Relaxed structures from a DFT study of P on N's site in Ta3N5 (Cmcm)

They can include metastable forms and reference structures, such as a clean host or a free molecule. Learned potentials proposed many of the starting structures, and made any amorphous part.

A periodic cell (N99PTa60), relaxed in r2SCAN:
160
Lattice="5.8084 -5.1308 10.2984 5.8084 -5.1308 -10.2984 13.553 5.1308 0" pbc="T T T"
Ta 15.523 -1.368 -9.681
N 13.597 -1.978 -9.537
N 5.805 -4.6 -9.072
Ta 9.694 -3.137 -7.703
Ta 13.565 -3.113 -7.713
N 11.663 -2.411 -7.693
N 15.507 -2.419 -7.717
N 9.706 -4.654 -6.365
N 13.562 -4.642 -6.372
N 15.451 0.478 -6.366
N 5.813 -4.663 -6.347
N 9.702 -1.967 -5.895
N 13.572 -1.972 -5.888
N 17.431 -1.975 -5.9
N 21.302 -1.968 -5.897
Ta 9.683 -6.501 -5.758
Ta 7.755 -1.382 -5.815
Ta 11.633 -1.367 -5.775
Ta 15.496 -1.371 -5.761
Ta 19.364 -1.377 -5.753
Ta 5.807 -3.768 -4.523
Ta 9.688 -3.755 -4.53
Ta 13.559 -3.755 -4.531
Ta 17.428 -3.765 -4.532
Ta 15.482 1.383 -4.528
N 3.866 -3.159 -4.404
N 7.748 -3.162 -4.401
N 11.624 -3.155 -4.378
N 15.494 -3.159 -4.382
N 19.362 -3.166 -4.386
N 13.549 1.989 -4.382
N 9.695 -5.606 -3.922
N 13.536 -5.606 -3.927
N 7.753 -0.481 -3.95
N 11.634 -0.475 -3.919
N 15.514 -0.469 -3.924
N 19.361 -0.483 -3.905
N 11.623 -7.78 -2.556
Ta 9.662 -7.142 -2.58
Ta 13.589 -7.145 -2.587
N 5.799 -2.69 -2.593
N 9.673 -2.678 -2.581
N 13.562 -2.674 -2.577
N 17.426 -2.695 -2.591
N 21.286 -2.709 -2.578
Ta 3.868 -2.008 -2.597
Ta 7.728 -1.996 -2.606
Ta 11.623 -2.001 -2.582
Ta 15.511 -1.991 -2.585
Ta 19.358 -2.016 -2.574
N 11.623 2.438 -2.579
N 15.484 2.449 -2.582
Ta 13.553 3.139 -2.575
N 9.466 -5.545 -1.268
N 13.778 -5.544 -1.275
N 17.447 -5.614 -1.229
N 21.301 -5.621 -1.23
N 3.885 -0.485 -1.238
N 7.744 -0.468 -1.243
N 11.624 -0.479 -1.222
N 15.486 -0.452 -1.231
N 19.336 -0.474 -1.218
N 9.653 -8.254 -0.757
N 13.593 -8.25 -0.76
N 3.865 -3.15 -0.773
N 11.613 -3.177 -0.764
N 19.341 -3.169 -0.779
N 7.709 -3.105 -0.784
N 15.512 -3.098 -0.778
N 9.7 1.969 -0.771
N 13.555 1.996 -0.766
Ta 9.639 -3.68 -0.652
Ta 13.587 -3.682 -0.651
Ta 11.623 -8.83 -0.626
Ta 17.426 -3.76 -0.628
Ta 21.282 -3.777 -0.623
Ta 5.792 -3.743 -0.624
Ta 7.764 1.369 -0.631
Ta 11.631 1.379 -0.622
Ta 15.482 1.393 -0.622
Ta 9.342 -6.353 0.529
Ta 13.902 -6.354 0.521
Ta 17.523 -6.484 0.616
Ta 3.865 -1.364 0.612
Ta 7.726 -1.35 0.608
Ta 11.61 -1.355 0.62
Ta 15.477 -1.338 0.613
Ta 19.274 -1.346 0.619
Ta 13.56 3.814 0.611
N 9.671 -1.95 0.745
N 13.549 -1.949 0.746
N 15.652 -7.182 0.782
P 11.622 -6.603 0.812
N 21.144 -2.051 0.78
N 5.799 -1.962 0.759
N 17.394 -1.97 0.764
N 11.639 3.163 0.759
N 15.482 3.183 0.761
N 21.317 -4.661 1.225
N 5.781 -4.628 1.227
N 9.386 -4.564 1.207
N 13.84 -4.565 1.203
N 17.448 -4.637 1.222
N 3.867 0.472 1.221
N 7.74 0.493 1.221
N 11.622 0.489 1.227
N 15.483 0.509 1.225
Ta 11.604 -8.25 2.616
N 9.628 -7.618 2.596
N 13.609 -7.611 2.6
Ta 5.797 -3.096 2.575
Ta 9.652 -3.086 2.575
Ta 13.571 -3.089 2.578
Ta 17.417 -3.109 2.591
Ta 21.277 -3.139 2.598
N 3.87 -2.417 2.576
N 7.728 -2.383 2.574
N 11.612 -2.442 2.561
N 15.491 -2.379 2.579
N 19.32 -2.41 2.606
Ta 11.627 2.025 2.579
Ta 15.481 2.035 2.577
N 13.557 2.72 2.582
N 5.81 -4.63 3.93
N 9.705 -4.644 3.898
N 13.536 -4.647 3.894
N 17.425 -4.642 3.926
N 11.618 0.483 3.919
N 15.487 0.496 3.923
N 11.615 -7.099 4.398
N 5.806 -1.966 4.399
N 9.674 -1.963 4.388
N 13.551 -1.962 4.386
N 17.412 -1.963 4.41
N 21.278 -1.962 4.398
Ta 9.669 -6.507 4.493
Ta 7.739 -1.361 4.531
Ta 11.615 -1.368 4.525
Ta 15.487 -1.355 4.529
Ta 19.346 -1.359 4.526
Ta 13.559 -3.768 5.749
Ta 5.814 -3.751 5.77
Ta 9.693 -3.769 5.754
Ta 17.427 -3.755 5.772
Ta 15.487 1.37 5.772
N 3.874 -3.152 5.931
N 7.751 -3.154 5.921
N 11.624 -3.165 5.896
N 15.49 -3.161 5.903
N 9.666 -5.614 6.354
N 11.618 -0.487 6.367
N 15.491 -0.477 6.377
N 19.349 -0.464 6.38
N 9.704 -2.716 7.708
N 13.566 -2.703 7.706
Ta 11.636 -2.025 7.715
Ta 15.496 -2.02 7.716
N 19.368 -0.441 9.079
N 11.648 -3.166 9.511
Ta 9.712 -3.775 9.671

A periodic cell (N99PTa60, charge +2), relaxed in r2SCAN:
160
Lattice="5.8084 -5.1308 10.2984 5.8084 -5.1308 -10.2984 13.553 5.1308 0" pbc="T T T"
Ta 15.491 -1.389 -9.672
N 13.562 -2.007 -9.537
N 5.803 -4.541 -9.134
Ta 9.646 -3.112 -7.736
Ta 13.541 -3.138 -7.722
N 11.614 -2.458 -7.714
N 15.487 -2.441 -7.722
N 9.653 -4.653 -6.381
N 13.556 -4.666 -6.376
N 15.417 0.458 -6.367
N 5.803 -4.64 -6.346
N 9.649 -1.983 -5.931
N 13.545 -1.987 -5.911
N 17.427 -1.976 -5.908
N 21.294 -1.963 -5.908
Ta 9.675 -6.506 -5.789
N 5.783 -2.004 -5.813
Ta 7.71 -1.374 -5.772
Ta 11.603 -1.385 -5.785
Ta 15.484 -1.391 -5.769
Ta 19.358 -1.369 -5.749
Ta 9.682 -3.762 -4.558
Ta 5.806 -3.753 -4.488
Ta 13.558 -3.759 -4.543
Ta 17.436 -3.772 -4.53
Ta 15.473 1.361 -4.527
N 3.851 -3.18 -4.36
N 7.751 -3.171 -4.368
N 11.612 -3.166 -4.394
N 15.497 -3.17 -4.393
N 19.373 -3.16 -4.39
N 13.536 1.961 -4.381
N 9.709 -5.612 -3.927
N 13.568 -5.615 -3.931
N 7.751 -0.498 -3.935
N 11.604 -0.495 -3.935
N 15.511 -0.485 -3.934
N 19.37 -0.492 -3.909
N 11.603 -7.811 -2.573
Ta 9.669 -7.115 -2.62
Ta 13.54 -7.116 -2.573
N 5.804 -2.693 -2.561
N 13.57 -2.673 -2.6
N 17.445 -2.702 -2.592
N 21.315 -2.726 -2.551
Ta 3.852 -2.024 -2.559
Ta 7.739 -2.028 -2.57
Ta 11.635 -2.007 -2.584
Ta 15.517 -1.998 -2.597
Ta 19.365 -2.02 -2.578
N 11.605 2.412 -2.574
N 15.471 2.427 -2.571
Ta 13.537 3.09 -2.599
N 9.693 -2.742 -2.547
N 9.468 -5.615 -1.22
N 13.492 -5.555 -1.23
N 17.426 -5.629 -1.227
N 21.316 -5.628 -1.237
N 3.84 -0.473 -1.228
N 7.769 -0.511 -1.22
N 11.612 -0.479 -1.226
N 19.318 -0.484 -1.222
N 15.476 -0.446 -1.236
N 19.353 -3.178 -0.759
N 3.862 -3.144 -0.751
N 11.653 -3.143 -0.78
N 15.525 -3.1 -0.807
N 9.677 1.971 -0.755
Ta 11.661 -8.953 -0.718
N 9.725 -8.248 -0.661
N 13.518 -8.199 -0.691
Ta 9.713 -3.732 -0.689
Ta 13.605 -3.683 -0.657
N 7.749 -3.195 -0.75
N 13.537 2.03 -0.731
Ta 5.799 -3.763 -0.616
Ta 17.417 -3.774 -0.627
Ta 21.248 -3.806 -0.64
Ta 7.744 1.343 -0.618
Ta 11.608 1.365 -0.613
Ta 15.474 1.396 -0.617
Ta 9.471 -6.635 0.491
Ta 17.471 -6.5 0.621
Ta 13.744 -6.344 0.601
Ta 3.867 -1.362 0.622
Ta 7.753 -1.402 0.628
Ta 11.612 -1.382 0.626
Ta 19.273 -1.354 0.618
Ta 15.482 -1.331 0.603
N 13.549 -1.939 0.749
Ta 13.548 3.787 0.66
N 15.559 -7.112 0.772
N 9.684 -2.103 0.754
N 5.816 -1.968 0.766
N 17.39 -1.98 0.753
N 21.192 -1.958 0.784
N 11.616 3.179 0.773
N 15.482 3.191 0.772
N 10.198 -4.766 1.2
N 21.233 -4.656 1.202
N 5.767 -4.643 1.23
N 17.446 -4.649 1.216
N 14.044 -4.522 1.161
N 3.851 0.489 1.222
N 7.768 0.451 1.226
N 11.581 0.477 1.226
N 15.476 0.509 1.227
P 11.515 -5.817 1.649
N 13.496 -7.534 2.478
Ta 11.528 -8.266 2.642
N 9.593 -7.736 2.584
Ta 21.235 -3.17 2.605
Ta 5.807 -3.114 2.575
Ta 9.717 -3.136 2.633
Ta 13.613 -3.097 2.573
Ta 17.407 -3.121 2.581
N 7.766 -2.488 2.575
N 3.87 -2.421 2.575
N 11.644 -2.422 2.574
N 15.495 -2.356 2.584
N 19.305 -2.415 2.592
Ta 11.609 2.014 2.579
Ta 15.483 2.031 2.578
N 13.549 2.734 2.568
N 5.801 -4.65 3.926
N 9.633 -4.684 3.912
N 13.515 -4.653 3.899
N 17.401 -4.66 3.918
N 11.635 0.476 3.922
N 15.485 0.492 3.926
N 5.813 -1.968 4.38
N 9.691 -2.001 4.367
N 13.558 -1.981 4.402
N 17.407 -1.986 4.414
N 21.269 -1.988 4.401
Ta 7.74 -1.381 4.53
Ta 11.636 -1.372 4.528
Ta 15.488 -1.36 4.538
Ta 19.333 -1.375 4.529
Ta 9.648 -6.534 4.562
Ta 5.806 -3.771 5.753
Ta 9.667 -3.774 5.78
Ta 13.541 -3.772 5.761
Ta 17.406 -3.773 5.764
Ta 15.491 1.358 5.766
N 3.872 -3.152 5.905
N 7.735 -3.159 5.922
N 11.601 -3.177 5.914
N 15.474 -3.173 5.913
N 9.655 -5.628 6.372
N 11.623 -0.496 6.373
N 15.492 -0.486 6.385
N 19.334 -0.485 6.377
N 9.655 -2.707 7.732
N 13.543 -2.722 7.724
Ta 11.616 -2.035 7.725
Ta 15.484 -2.042 7.714
N 19.398 -0.491 9.05
N 11.611 -3.19 9.535
Ta 9.669 -3.757 9.681

A periodic cell (N99PTa60, charge +4), relaxed in r2SCAN:
160
Lattice="5.8084 -5.1308 10.2984 5.8084 -5.1308 -10.2984 13.553 5.1308 0" pbc="T T T"
Ta 15.517 -1.356 -9.671
N 13.587 -1.974 -9.539
N 5.813 -4.537 -9.139
Ta 9.689 -3.12 -7.711
Ta 13.563 -3.115 -7.728
N 11.625 -2.435 -7.732
N 15.501 -2.415 -7.722
N 5.811 -4.627 -6.367
N 9.669 -4.64 -6.385
N 13.558 -4.643 -6.377
N 15.498 0.487 -6.381
N 9.67 -1.965 -5.931
N 13.556 -1.966 -5.916
N 17.433 -1.958 -5.901
N 21.297 -1.963 -5.906
Ta 9.673 -6.498 -5.783
N 5.811 -1.982 -5.848
Ta 11.621 -1.359 -5.784
Ta 15.497 -1.367 -5.769
Ta 7.741 -1.359 -5.744
Ta 19.363 -1.366 -5.744
Ta 9.689 -3.741 -4.554
Ta 13.555 -3.733 -4.557
Ta 5.816 -3.738 -4.488
Ta 17.429 -3.743 -4.519
Ta 15.495 1.369 -4.532
N 3.871 -3.151 -4.382
N 7.758 -3.147 -4.378
N 11.617 -3.138 -4.395
N 15.491 -3.148 -4.38
N 19.372 -3.14 -4.375
N 13.557 1.976 -4.408
N 9.71 -5.592 -3.932
N 13.523 -5.592 -3.929
N 7.733 -0.477 -3.929
N 11.612 -0.469 -3.938
N 15.494 -0.476 -3.923
N 19.382 -0.471 -3.918
N 11.618 -7.798 -2.568
Ta 9.685 -7.087 -2.616
Ta 13.554 -7.09 -2.615
N 5.806 -2.69 -2.568
N 9.683 -2.704 -2.566
N 13.554 -2.702 -2.568
N 17.433 -2.675 -2.561
N 21.325 -2.691 -2.55
Ta 3.856 -2.022 -2.572
Ta 7.732 -2.004 -2.567
Ta 11.621 -1.978 -2.591
Ta 15.512 -1.992 -2.573
Ta 19.374 -1.998 -2.567
N 11.622 2.424 -2.581
N 15.484 2.418 -2.577
Ta 13.554 3.092 -2.612
N 9.539 -5.585 -1.22
N 13.7 -5.587 -1.221
N 17.459 -5.61 -1.225
N 21.329 -5.599 -1.237
N 3.85 -0.468 -1.242
N 7.772 -0.486 -1.222
N 11.632 -0.465 -1.223
N 15.463 -0.473 -1.215
N 19.322 -0.466 -1.221
N 3.862 -3.128 -0.752
N 11.616 -3.12 -0.808
N 9.695 1.995 -0.756
Ta 11.62 -8.962 -0.729
N 9.732 -8.218 -0.656
N 13.508 -8.217 -0.659
Ta 9.699 -3.703 -0.709
Ta 13.536 -3.703 -0.713
N 7.744 -3.166 -0.749
N 15.483 -3.165 -0.75
N 19.366 -3.152 -0.748
N 13.554 2.033 -0.737
Ta 17.421 -3.758 -0.625
Ta 21.267 -3.776 -0.648
Ta 5.796 -3.745 -0.614
Ta 7.769 1.366 -0.617
Ta 11.627 1.378 -0.611
Ta 15.478 1.383 -0.609
Ta 9.517 -6.596 0.525
Ta 13.718 -6.595 0.525
Ta 17.508 -6.472 0.618
Ta 3.871 -1.359 0.626
Ta 7.753 -1.375 0.622
Ta 11.614 -1.37 0.627
Ta 15.459 -1.363 0.624
Ta 19.281 -1.336 0.62
Ta 13.559 3.787 0.655
N 15.547 -7.017 0.759
N 9.687 -2.053 0.759
N 13.54 -2.054 0.759
N 5.814 -1.953 0.765
N 17.387 -1.963 0.764
N 21.242 -1.879 0.762
N 11.63 3.186 0.77
N 15.489 3.184 0.767
N 10.186 -4.693 1.199
N 13.046 -4.693 1.197
N 5.76 -4.627 1.23
N 17.466 -4.632 1.222
N 21.293 -4.612 1.2
N 3.885 0.517 1.199
N 7.777 0.479 1.223
N 11.621 0.488 1.231
N 15.451 0.49 1.231
P 11.617 -5.37 1.817
N 9.705 -7.569 2.479
N 13.533 -7.567 2.48
Ta 11.617 -8.276 2.649
Ta 5.796 -3.099 2.574
Ta 17.425 -3.109 2.583
Ta 21.291 -3.124 2.596
N 3.866 -2.407 2.572
N 7.752 -2.445 2.579
N 15.474 -2.447 2.582
N 19.361 -2.428 2.567
N 11.615 -2.336 2.598
Ta 11.618 2.028 2.578
Ta 15.482 2.028 2.576
N 13.556 2.748 2.572
Ta 9.684 -3.062 2.657
Ta 13.55 -3.063 2.662
N 5.813 -4.637 3.922
N 9.611 -4.633 3.916
N 13.623 -4.634 3.917
N 17.418 -4.64 3.916
N 11.626 0.506 3.935
N 15.49 0.498 3.928
N 5.803 -1.959 4.381
N 9.675 -1.957 4.393
N 13.551 -1.957 4.398
N 17.429 -1.954 4.382
N 21.315 -1.967 4.37
Ta 7.717 -1.356 4.528
Ta 19.368 -1.362 4.518
Ta 11.614 -1.333 4.544
Ta 15.509 -1.347 4.544
Ta 9.684 -6.492 4.553
Ta 5.808 -3.763 5.752
Ta 9.672 -3.754 5.786
Ta 17.423 -3.75 5.758
Ta 13.556 -3.746 5.79
Ta 15.496 1.378 5.769
N 11.609 -3.151 5.916
N 3.878 -3.139 5.913
N 7.738 -3.141 5.916
N 15.49 -3.148 5.909
N 9.678 -5.61 6.366
N 11.611 -0.466 6.388
N 15.502 -0.473 6.377
N 19.369 -0.48 6.366
N 9.659 -2.701 7.74
N 13.554 -2.7 7.725
Ta 11.624 -2.011 7.724
Ta 15.505 -2.019 7.718
N 19.365 -0.496 9.042
N 11.626 -3.168 9.546
Ta 9.722 -3.776 9.651

A periodic cell (N99PTa60, charge +1, atomic moments summing to 0.7 μB), relaxed in r2SCAN:
160
Lattice="5.8084 -5.1308 10.2984 5.8084 -5.1308 -10.2984 13.553 5.1308 0" pbc="T T T"
Ta 15.488 -1.387 -9.675
N 13.556 -2.002 -9.536
N 5.837 -4.587 -9.1
Ta 9.648 -3.1 -7.734
Ta 13.541 -3.133 -7.721
N 11.611 -2.455 -7.714
N 15.486 -2.441 -7.722
N 13.554 -4.662 -6.373
N 5.798 -4.633 -6.357
N 9.657 -4.65 -6.382
N 15.417 0.46 -6.368
N 9.652 -1.981 -5.927
N 13.544 -1.985 -5.909
N 17.427 -1.972 -5.912
N 21.296 -1.961 -5.911
Ta 9.676 -6.502 -5.781
N 5.789 -2 -5.814
Ta 7.715 -1.373 -5.761
Ta 11.603 -1.382 -5.777
Ta 15.484 -1.387 -5.77
Ta 19.358 -1.361 -5.762
Ta 5.807 -3.752 -4.5
Ta 9.683 -3.771 -4.549
Ta 13.559 -3.757 -4.537
Ta 17.439 -3.77 -4.532
Ta 15.477 1.363 -4.53
N 3.855 -3.176 -4.359
N 7.753 -3.171 -4.367
N 11.612 -3.167 -4.391
N 15.498 -3.169 -4.396
N 19.373 -3.159 -4.396
N 13.54 1.959 -4.377
N 9.698 -5.618 -3.926
N 13.571 -5.614 -3.925
N 7.749 -0.497 -3.924
N 11.604 -0.495 -3.93
N 15.513 -0.485 -3.933
N 19.368 -0.491 -3.918
N 11.612 -7.836 -2.57
Ta 9.678 -7.136 -2.596
Ta 13.534 -7.12 -2.571
N 5.811 -2.694 -2.558
N 13.57 -2.676 -2.598
N 17.446 -2.704 -2.593
N 21.309 -2.712 -2.563
Ta 3.861 -2.023 -2.557
Ta 7.749 -2.033 -2.565
Ta 11.632 -2.017 -2.575
Ta 15.517 -2.003 -2.596
Ta 19.369 -2.015 -2.582
N 11.606 2.417 -2.571
N 15.478 2.43 -2.569
Ta 13.541 3.089 -2.588
N 9.695 -2.747 -2.542
N 9.615 -5.648 -1.209
N 13.443 -5.564 -1.228
N 17.428 -5.624 -1.226
N 21.301 -5.625 -1.233
N 3.841 -0.468 -1.225
N 7.768 -0.51 -1.216
N 11.606 -0.484 -1.226
N 15.495 -0.455 -1.236
N 19.334 -0.483 -1.223
N 19.36 -3.166 -0.758
N 3.871 -3.144 -0.751
N 11.651 -3.143 -0.768
N 15.53 -3.107 -0.805
N 9.674 1.967 -0.756
Ta 11.642 -8.946 -0.69
N 9.708 -8.297 -0.714
N 13.516 -8.2 -0.686
Ta 9.717 -3.765 -0.665
N 7.76 -3.205 -0.745
N 13.543 1.989 -0.744
Ta 5.807 -3.765 -0.614
Ta 17.429 -3.767 -0.627
Ta 21.266 -3.793 -0.634
Ta 13.609 -3.699 -0.638
Ta 7.742 1.348 -0.617
Ta 11.611 1.36 -0.614
Ta 15.48 1.387 -0.618
Ta 9.591 -6.675 0.547
Ta 17.456 -6.496 0.622
Ta 13.677 -6.387 0.594
Ta 3.869 -1.362 0.623
Ta 7.756 -1.396 0.628
Ta 11.614 -1.382 0.628
Ta 19.319 -1.362 0.619
Ta 15.496 -1.339 0.603
Ta 13.55 3.782 0.649
N 13.557 -1.942 0.749
N 15.535 -7.089 0.777
N 9.684 -2.07 0.765
N 5.817 -1.968 0.766
N 17.411 -1.974 0.755
N 21.251 -1.957 0.782
N 11.616 3.172 0.768
N 15.488 3.179 0.767
N 10.155 -4.72 1.218
N 21.248 -4.661 1.208
N 5.789 -4.647 1.231
N 17.447 -4.646 1.219
N 14.035 -4.539 1.154
N 3.85 0.494 1.225
N 7.758 0.456 1.228
N 11.586 0.478 1.226
N 15.487 0.501 1.226
P 11.507 -5.674 1.772
N 13.492 -7.52 2.491
Ta 11.546 -8.252 2.605
N 9.606 -7.745 2.6
Ta 21.248 -3.162 2.593
Ta 5.809 -3.114 2.576
Ta 9.715 -3.115 2.629
Ta 13.616 -3.111 2.56
Ta 17.415 -3.116 2.579
N 7.764 -2.475 2.58
N 3.873 -2.423 2.574
N 11.65 -2.404 2.579
N 15.499 -2.364 2.583
N 19.317 -2.412 2.589
Ta 11.611 2.014 2.576
Ta 15.486 2.027 2.576
N 13.551 2.717 2.57
N 5.804 -4.653 3.925
N 9.609 -4.673 3.919
N 13.553 -4.651 3.913
N 17.406 -4.658 3.921
N 11.639 0.478 3.923
N 15.49 0.489 3.925
N 5.813 -1.968 4.382
N 9.694 -1.99 4.377
N 13.565 -1.983 4.402
N 17.413 -1.985 4.413
N 21.277 -1.988 4.401
Ta 7.741 -1.378 4.534
Ta 11.645 -1.372 4.526
Ta 15.491 -1.361 4.54
Ta 19.342 -1.376 4.532
Ta 9.658 -6.527 4.56
Ta 5.806 -3.773 5.756
Ta 9.668 -3.771 5.778
Ta 13.547 -3.772 5.765
Ta 17.41 -3.773 5.767
Ta 15.493 1.364 5.765
N 3.876 -3.158 5.901
N 7.736 -3.155 5.921
N 11.604 -3.174 5.916
N 15.479 -3.17 5.919
N 9.668 -5.625 6.375
N 11.626 -0.491 6.376
N 15.492 -0.483 6.384
N 19.344 -0.488 6.38
N 9.654 -2.701 7.735
N 13.542 -2.717 7.728
Ta 11.613 -2.029 7.725
Ta 15.484 -2.036 7.72
N 19.378 -0.503 9.066
N 11.606 -3.184 9.54
Ta 9.666 -3.751 9.686

A periodic cell (N99PTa60, charge +3, atomic moments summing to 0.7 μB), relaxed in r2SCAN:
160
Lattice="5.8084 -5.1308 10.2984 5.8084 -5.1308 -10.2984 13.553 5.1308 0" pbc="T T T"
Ta 15.507 -1.357 -9.673
N 13.571 -1.968 -9.54
N 5.814 -4.589 -9.101
Ta 9.683 -3.116 -7.718
Ta 13.557 -3.111 -7.73
N 11.617 -2.433 -7.735
N 15.494 -2.414 -7.725
N 5.81 -4.622 -6.373
N 9.67 -4.642 -6.387
N 13.553 -4.643 -6.38
N 15.496 0.488 -6.38
N 5.811 -1.975 -5.854
N 9.671 -1.969 -5.929
N 13.551 -1.966 -5.918
N 17.428 -1.954 -5.906
N 21.295 -1.963 -5.911
Ta 9.672 -6.498 -5.781
Ta 11.617 -1.36 -5.78
Ta 15.492 -1.365 -5.769
Ta 19.361 -1.357 -5.76
Ta 7.743 -1.361 -5.741
Ta 9.688 -3.751 -4.552
Ta 13.553 -3.742 -4.553
Ta 5.816 -3.741 -4.504
Ta 17.428 -3.74 -4.521
Ta 15.494 1.369 -4.53
N 3.872 -3.151 -4.38
N 7.759 -3.147 -4.379
N 11.616 -3.142 -4.394
N 15.487 -3.149 -4.384
N 19.367 -3.141 -4.38
N 13.558 1.974 -4.4
N 9.701 -5.6 -3.933
N 13.531 -5.598 -3.929
N 7.731 -0.478 -3.922
N 11.611 -0.471 -3.935
N 15.488 -0.478 -3.922
N 19.377 -0.472 -3.924
N 11.616 -7.822 -2.568
Ta 9.688 -7.109 -2.608
Ta 13.548 -7.112 -2.605
N 5.812 -2.693 -2.566
N 9.684 -2.713 -2.563
N 13.552 -2.711 -2.566
N 17.429 -2.681 -2.561
N 21.316 -2.687 -2.561
Ta 3.865 -2.023 -2.568
Ta 7.737 -2.01 -2.563
Ta 11.621 -1.988 -2.587
Ta 15.506 -2.001 -2.572
Ta 19.372 -1.999 -2.572
N 11.62 2.43 -2.579
N 15.488 2.421 -2.575
Ta 13.556 3.095 -2.597
N 9.62 -5.605 -1.221
N 13.606 -5.607 -1.221
N 17.45 -5.609 -1.224
N 21.314 -5.599 -1.236
N 3.859 -0.471 -1.238
N 7.768 -0.487 -1.22
N 11.621 -0.467 -1.226
N 15.474 -0.484 -1.215
N 19.334 -0.471 -1.222
N 3.868 -3.137 -0.753
N 11.618 -3.116 -0.801
N 9.686 1.993 -0.757
N 13.554 1.992 -0.751
Ta 11.619 -8.947 -0.689
N 9.715 -8.244 -0.698
N 13.523 -8.247 -0.704
Ta 9.704 -3.725 -0.695
Ta 13.533 -3.726 -0.697
N 7.753 -3.176 -0.746
N 15.478 -3.179 -0.747
N 19.367 -3.15 -0.749
Ta 5.802 -3.751 -0.614
Ta 17.423 -3.758 -0.622
Ta 21.276 -3.769 -0.644
Ta 7.761 1.369 -0.617
Ta 11.623 1.377 -0.615
Ta 15.48 1.375 -0.612
Ta 9.592 -6.618 0.544
Ta 13.637 -6.618 0.545
Ta 17.474 -6.479 0.618
Ta 3.871 -1.363 0.626
Ta 7.755 -1.374 0.624
Ta 11.615 -1.364 0.626
Ta 15.466 -1.368 0.624
Ta 19.309 -1.347 0.62
Ta 13.557 3.78 0.642
N 15.503 -7.024 0.759
N 5.816 -1.958 0.765
N 9.686 -2.036 0.764
N 13.543 -2.035 0.765
N 17.401 -1.963 0.765
N 21.282 -1.885 0.762
N 11.624 3.18 0.762
N 15.49 3.17 0.76
N 10.175 -4.673 1.201
N 13.064 -4.671 1.201
N 5.774 -4.635 1.23
N 17.45 -4.637 1.224
N 21.3 -4.617 1.205
N 3.875 0.51 1.204
N 7.769 0.481 1.224
N 11.615 0.492 1.229
N 15.46 0.483 1.23
P 11.621 -5.3 1.88
N 9.706 -7.563 2.501
N 13.532 -7.563 2.503
Ta 11.617 -8.258 2.609
Ta 5.798 -3.104 2.574
Ta 17.426 -3.109 2.58
Ta 21.295 -3.119 2.589
N 3.867 -2.414 2.57
N 7.755 -2.447 2.579
N 15.476 -2.449 2.582
N 19.367 -2.43 2.565
N 11.616 -2.309 2.6
Ta 11.616 2.03 2.575
Ta 15.481 2.025 2.572
N 13.554 2.73 2.573
Ta 9.689 -3.058 2.653
Ta 13.546 -3.058 2.657
N 5.812 -4.642 3.922
N 9.592 -4.633 3.919
N 13.642 -4.633 3.923
N 17.422 -4.64 3.919
N 11.622 0.508 3.934
N 15.491 0.494 3.926
N 5.802 -1.962 4.379
N 9.676 -1.955 4.396
N 13.553 -1.955 4.401
N 17.432 -1.957 4.382
N 21.314 -1.97 4.374
Ta 7.718 -1.357 4.531
Ta 19.37 -1.364 4.524
Ta 11.615 -1.331 4.545
Ta 15.51 -1.348 4.545
Ta 9.684 -6.493 4.558
Ta 5.808 -3.766 5.756
Ta 9.673 -3.753 5.784
Ta 17.425 -3.752 5.762
Ta 13.558 -3.75 5.789
Ta 15.491 1.381 5.766
N 3.876 -3.146 5.906
N 7.737 -3.146 5.911
N 11.612 -3.15 5.912
N 15.492 -3.148 5.912
N 9.689 -5.608 6.372
N 11.613 -0.462 6.39
N 15.497 -0.472 6.376
N 19.37 -0.483 6.37
N 9.665 -2.695 7.731
N 13.553 -2.701 7.724
Ta 11.62 -2.009 7.723
Ta 15.5 -2.017 7.721
N 19.363 -0.5 9.06
N 11.619 -3.162 9.546
Ta 9.708 -3.772 9.656
